Relaxed structures: Hf8C3N3

One point defect at a time was put into Hf8C3N3: C vacancy (site 1 of 2); Hf vacancy (site 2 of 5). The perfect cell has 28 atoms. Its lattice was held, and the atoms relaxed.

Hf8C3N3 (P-1), relaxed in r2SCAN:
{"group": "P-1", "cell": {"a": 4.563, "b": 5.626, "c": 8.566, "alpha": 90.43, "beta": 105.45, "gamma": 113.92}, "sites": [["C", "1d", 0.5, 0, 0], ["C", "2i", 0.3762, 0.1261, 0.6262], ["Hf", "1a", 0, 0, 0], ["Hf", "1h", 0.5, 0.5, 0.5], ["Hf", "2i", 0.1201, 0.8584, 0.3818], ["Hf", "2i", 0.2503, 0.7505, 0.7504], ["Hf", "2i", 0.3817, 0.6429, 0.1204], ["N", "1g", 0, 0.5, 0.5], ["N", "2i", 0.1273, 0.3773, 0.8772]]}

Hf8C3N3 (P-1), relaxed in PBEsol:
{"group": "P-1", "cell": {"a": 4.535, "b": 5.59, "c": 8.513, "alpha": 77.09, "beta": 74.55, "gamma": 66.07}, "sites": [["C", "1d", 0.5, 0, 0], ["C", "2i", 0.25, 0.1258, 0.3739], ["Hf", "1a", 0, 0, 0], ["Hf", "1g", 0, 0.5, 0.5], ["Hf", "2i", 0.261, 0.3578, 0.1201], ["Hf", "2i", 0.2618, 0.8578, 0.6186], ["Hf", "2i", 0.4997, 0.2501, 0.7503], ["N", "1h", 0.5, 0.5, 0.5], ["N", "2i", 0.25, 0.6229, 0.877]]}

A neutral C vacancy (site 1 of 2) in Hf8C3N3 (P-1), 28-atom cell, relaxed in r2SCAN:
27
Lattice="-5.1423 2.2813 -0.0002 5.1423 6.844 0.0002 -1.0826 -2.2813 -8.1851" pbc="T T T"
C -1.105 0.003 -8.172
Hf -1.076 2.264 -8.152
Hf 4.043 4.578 -8.079
Hf -4.251 2.288 -7.261
N -4.173 0.006 -7.163
N 0.977 2.278 -7.181
Hf 0.884 4.55 -7.216
Hf -2.187 0.05 -6.173
Hf -2.121 4.526 -6.145
Hf 0.089 2.331 -5.06
C -0.013 4.557 -5.12
Hf 0.066 6.79 -5.056
N -3.101 0.013 -4.097
Hf -2.999 2.277 -4.126
N -3.089 4.551 -4.078
Hf 2.075 4.574 -4.132
Hf -1.174 -0.002 -3.053
C -1.04 2.264 -3.082
Hf -1.12 4.563 -3.103
C -1.041 6.861 -3.062
Hf 0.988 2.221 -2.056
Hf 1.005 6.901 -2.071
Hf -1.986 2.286 -0.978
N -2.084 4.567 -1.004
Hf 3.17 4.559 -0.994
N 3.064 6.842 -1.027
C -0.011 6.838 -0.01

A neutral C vacancy (site 1 of 2) in Hf8C3N3 (P-1), 28-atom cell, relaxed in PBEsol:
27
Lattice="-5.1093 2.2674 0.0003 5.1093 6.8023 -0.0003 -1.0749 -2.2674 -8.1347" pbc="T T T"
C -1.093 0.003 -8.124
Hf -1.066 2.253 -8.109
Hf 4.025 4.548 -8.048
Hf -4.215 2.274 -7.221
Hf 0.884 4.524 -7.174
N -4.14 0.008 -7.115
N 0.972 2.262 -7.129
Hf -2.169 0.037 -6.133
Hf -2.106 4.507 -6.106
C -0.017 4.531 -5.088
Hf 0.086 2.319 -5.033
Hf 0.066 6.748 -5.03
N -3.082 0.01 -4.071
Hf -2.99 2.262 -4.092
N -3.074 4.525 -4.055
Hf 2.053 4.545 -4.093
C -1.037 2.25 -3.068
Hf -1.12 4.537 -3.079
Hf -1.167 -0.005 -3.029
C -1.034 6.82 -3.047
Hf 0.999 6.844 -2.057
Hf 0.986 2.222 -2.046
Hf -1.976 2.272 -0.971
N -2.068 4.537 -0.996
Hf 3.146 4.531 -0.983
N 3.052 6.802 -1.023
C -0.008 6.798 -0.008

A neutral Hf vacancy (site 2 of 5) in Hf8C3N3 (P-1), 28-atom cell, relaxed in r2SCAN:
27
Lattice="-5.1423 2.2813 -0.0002 5.1423 6.844 0.0002 -1.0826 -2.2813 -8.1851" pbc="T T T"
Hf 4.052 4.571 -8.165
N -4.147 -0.022 -7.167
Hf -4.266 2.28 -7.2
Hf 0.853 4.571 -7.176
N 0.969 2.312 -7.145
Hf -2.096 -0.048 -6.124
Hf -2.155 4.602 -6.143
C -0.163 4.585 -5.169
C -0.043 -0.022 -5.113
Hf 0.072 2.318 -5.036
Hf 0.114 6.805 -5.018
N -3.084 0.064 -4.095
Hf -3.112 2.281 -4.093
N -3.141 4.499 -4.09
Hf -1.197 4.602 -3.167
Hf -1.154 -0.037 -3.149
C -1.04 2.303 -3.072
C -0.92 6.822 -3.016
Hf 1.013 2.329 -2.062
Hf 1.073 6.805 -2.042
Hf -1.959 2.282 -0.985
N -2.078 4.584 -1.018
Hf 3.206 4.555 -1.009
N 3.091 6.813 -1.04
C 0 2.281 0
Hf 0.007 4.554 -0.02
C 0 6.844 0

A neutral Hf vacancy (site 2 of 5) in Hf8C3N3 (P-1), 28-atom cell, relaxed in PBEsol:
27
Lattice="-5.1093 2.2674 0.0003 5.1093 6.8023 -0.0003 -1.0749 -2.2674 -8.1347" pbc="T T T"
Hf -1.078 -2.261 -8.122
Hf -4.234 2.267 -7.156
N -4.123 -0.017 -7.125
N 0.962 2.292 -7.106
Hf 0.855 4.542 -7.132
Hf -2.089 -0.051 -6.08
Hf -2.141 4.579 -6.101
C -0.041 -0.019 -5.082
C -0.15 4.554 -5.132
Hf 0.071 2.301 -5.01
Hf 0.11 6.766 -4.992
N -3.065 0.054 -4.067
Hf -3.092 2.267 -4.067
N -3.119 4.481 -4.067
Hf -1.146 -0.034 -3.124
C -1.034 2.286 -3.052
Hf -1.185 4.571 -3.143
C -0.925 6.783 -3.002
Hf 1.014 2.319 -2.055
Hf 1.066 6.758 -2.034
Hf -1.95 2.268 -0.978
Hf 3.179 4.528 -1.003
N -2.062 4.552 -1.009
N 3.072 6.778 -1.029
C 0 2.267 0
Hf 0.003 4.529 -0.013
C 0 6.802 0
